Hexagonal MgPtHgSi from first principles

The starting structure is that of Mg2PtSi (P6_3/mmc), with half of the Mg replaced by Hg in one ordered arrangement.

The geometry is from PBE (VASP, 450 eV cutoff) under symmetry constraints. Values from the machine-learned potential PET-OMAD-S follow a separate relaxation.

Computing times, on virtual CPUs of a shared server
Method | k-points | One run
PBE (VASP) | 10×10×4 | 90 s on 1 CPU
LAK (VASP) | 10×10×4 | 5 min on 1 CPU
PET-OMAD-S | n/a | under 1 s on 1 CPU
One run is the wall time to compute the 8-atom cell from scratch, at fixed geometry with those k-points, plus any analysis of its bands, orbitals and charges, which differs between methods.

The density of states is a broadened average over interpolated bands, and can be 20% or more from the value at the Fermi level itself. The orbitals' densities at the program's own Fermi level add up to more than the PBE density of states. Two such values in three are over 10% too low, and some by half.

The crystal is hexagonal, P63mc (No. 186), with a = 4.322 Å, c = 9.045 Å. Its sites are Mg 2b (1/3, 2/3, 0.418); Si 2a (0, 0, 0.247); Pt 2b (2/3, 1/3, 0.258); Hg 2b (1/3, 2/3, 0.076).

Property | PBE | PET-OMAD-S
Formation energy (eV/atom) | −0.340 | −0.431
Volume per atom (Å³) | 18.29 | 17.49
Bulk modulus (GPa) | n/a | 108
Density of states within 0.4 eV of E_F (states/eV per atom) | 0.39 | n/a

It has no band gap in PBE.

At 0 K, PET-OMAD-S finds no imaginary vibration in a supercell of 32 atoms.